Relaxed structures: HfB2

The amount of Cr in HfB2 was varied, by putting it in place of one Hf atom in cells of 24 and 12 atoms. In each cell the atoms and the lattice relaxed.

HfB2 (P6/mmm), relaxed in vdW-DF3-opt2 (Quantum ESPRESSO):
{"group": "P6/mmm", "cell": {"a": 3.129, "c": 3.471}, "sites": [["B", "2d", "1/3", "2/3", 0.5], ["Hf", "1a", 0, 0, 0]]}

Cr substituting for Hf in HfB2 (P6/mmm), 12.5% Cr, relaxed in r2SCAN (VASP):
{"group": "P6/mmm", "cell": {"a": 6.222, "c": 6.875}, "sites": [["B", "4h", "1/3", "2/3", 0.2467], ["B", "12o", 0.165, 0.3299, 0.2462], ["Cr", "1a", 0, 0, 0], ["Hf", "1b", 0, 0, 0.5], ["Hf", "3f", 0, 0.5, 0], ["Hf", "3g", 0, 0.5, 0.5]]}

Cr substituting for Hf in HfB2 (P6/mmm), 12.5% Cr, relaxed in PBEsol (VASP):
{"group": "P6/mmm", "cell": {"a": 6.211, "c": 6.806}, "sites": [["B", "4h", "1/3", "2/3", 0.2467], ["B", "12o", 0.165, 0.3299, 0.2459], ["Cr", "1a", 0, 0, 0], ["Hf", "1b", 0, 0, 0.5], ["Hf", "3f", 0, 0.5, 0], ["Hf", "3g", 0, 0.5, 0.5]]}

Cr substituting for Hf in HfB2 (P6/mmm), 12.5% Cr, relaxed in vdW-DF3-opt2 (Quantum ESPRESSO):
{"group": "P6/mmm", "cell": {"a": 6.215, "c": 6.857}, "sites": [["B", "4h", "1/3", "2/3", 0.2467], ["B", "12o", 0.1649, 0.3299, 0.2459], ["Cr", "1a", 0, 0, 0], ["Hf", "1b", 0, 0, 0.5], ["Hf", "3f", 0, 0.5, 0], ["Hf", "3g", 0, 0.5, 0.5]]}

Cr substituting for Hf in HfB2 (P6/mmm), 12.5% Cr, relaxed in AM05 (SIESTA):
{"group": "P6/mmm", "cell": {"a": 6.226, "c": 6.781}, "sites": [["B", "4h", "1/3", "2/3", 0.2467], ["B", "12o", 0.1651, 0.3303, 0.2459], ["Cr", "1a", 0, 0, 0], ["Hf", "1b", 0, 0, 0.5], ["Hf", "3f", 0, 0.5, 0], ["Hf", "3g", 0, 0.5, 0.5]]}

Cr substituting for Hf in HfB2 (P6/mmm), 25% Cr, relaxed in r2SCAN (VASP):
{"group": "Fmmm", "cell": {"a": 6.172, "b": 6.797, "c": 10.7}, "sites": [["B", "16j", 0.25, 0.25, 0.0819], ["B", "16m", 0, 0.2491, 0.1648], ["Cr", "4a", 0, 0, 0], ["Hf", "4b", 0, 0, 0.5], ["Hf", "8d", 0.25, 0, 0.25]]}

Cr substituting for Hf in HfB2 (P6/mmm), 25% Cr, relaxed in PBEsol (VASP):
{"group": "Fmmm", "cell": {"a": 6.164, "b": 6.715, "c": 10.692}, "sites": [["B", "16j", 0.25, 0.25, 0.0819], ["B", "16m", 0, 0.2487, 0.1649], ["Cr", "4a", 0, 0, 0], ["Hf", "4b", 0, 0, 0.5], ["Hf", "8d", 0.25, 0, 0.25]]}

Cr substituting for Hf in HfB2 (P6/mmm), 25% Cr, relaxed in vdW-DF3-opt2 (Quantum ESPRESSO):
{"group": "Fmmm", "cell": {"a": 6.168, "b": 6.771, "c": 10.698}, "sites": [["B", "16j", 0.25, 0.25, 0.0819], ["B", "16m", 0, 0.2488, 0.1648], ["Cr", "4a", 0, 0, 0], ["Hf", "4b", 0, 0, 0.5], ["Hf", "8d", 0.25, 0, 0.25]]}

Cr substituting for Hf in HfB2 (P6/mmm), 25% Cr, relaxed in AM05 (SIESTA):
{"group": "Fmmm", "cell": {"a": 6.181, "b": 6.686, "c": 10.719}, "sites": [["B", "16j", 0.25, 0.25, 0.0821], ["B", "16m", 0, 0.2486, 0.1651], ["Cr", "4a", 0, 0, 0], ["Hf", "4b", 0, 0, 0.5], ["Hf", "8d", 0.25, 0, 0.25]]}
